Relaxed structures: RhMnS4

Films of RhMnS4 with (010) faces were cut to different thicknesses. Each has the bulk's composition, and bare surfaces. The in-plane lattice was held at the bulk's, and all atoms relaxed.

The (010) surface of RhMnS4 (P21/c), 5.5 Å film, relaxed in PBEsol (GPAW) (doubtful):
12
Lattice="5.4983 -0.0006 0 -0.0413 5.4975 0 0 0 17.1029" pbc="T T F"
S 0.749 0.64 6.547
S 2.085 3.493 6.605
Rh 0.02 2.715 7.259
Mn 2.654 5.467 7.314
S 3.335 2.026 7.66
S 4.759 4.898 7.77
S 2.009 4.898 9.333
S 0.586 2.026 9.443
Rh 2.769 2.715 9.844
Mn 5.403 5.467 9.789
S 4.834 3.493 10.498
S 3.498 0.64 10.556

The (010) surface of RhMnS4 (P21/c), 8.2 Å film, relaxed in PBEsol (GPAW) (doubtful):
18
Lattice="5.4983 -0.0006 0 -0.0413 5.4975 0 0 0 19.8433" pbc="T T F"
S 0.721 0.614 6.551
S 2.089 3.469 6.57
Rh 0.006 2.699 7.246
Mn 2.648 5.441 7.275
S 3.31 2.028 7.696
S 4.76 4.889 7.793
S 2.014 4.923 9.239
S 0.581 2.025 9.332
Mn 0 0 9.922
Rh 2.728 2.748 9.922
S 4.876 3.472 10.511
S 3.443 0.574 10.605
S 0.697 0.607 12.051
S 2.147 3.468 12.147
Mn 2.809 0.056 12.568
Rh 5.451 2.798 12.597
S 3.368 2.028 13.273
S 4.736 4.883 13.293

The (010) surface of RhMnS4 (P21/c), 11.0 Å film, relaxed in PBEsol (GPAW) (doubtful):
24
Lattice="5.4983 -0.0006 0 -0.0413 5.4975 0 0 0 22.5837" pbc="T T F"
S 0.731 0.624 6.552
S 2.098 3.478 6.565
Rh 0.014 2.706 7.244
Mn 2.655 5.445 7.274
S 3.319 2.037 7.698
S 4.763 4.894 7.785
S 2.02 4.938 9.23
S 0.581 2.032 9.332
Mn 5.497 0.014 9.91
Rh 2.736 2.756 9.914
S 4.885 3.474 10.518
S 3.442 0.582 10.607
S 0.693 0.582 11.976
S 2.136 3.475 12.066
Mn 2.748 0.015 12.674
Rh -0.013 2.757 12.669
S 3.33 2.032 13.252
S 4.769 4.938 13.353
S 2.014 4.894 14.799
S 0.57 2.038 14.885
Rh 2.763 2.705 15.34
Mn 5.405 5.444 15.31
S 3.48 0.624 16.031
S 4.847 3.478 16.019
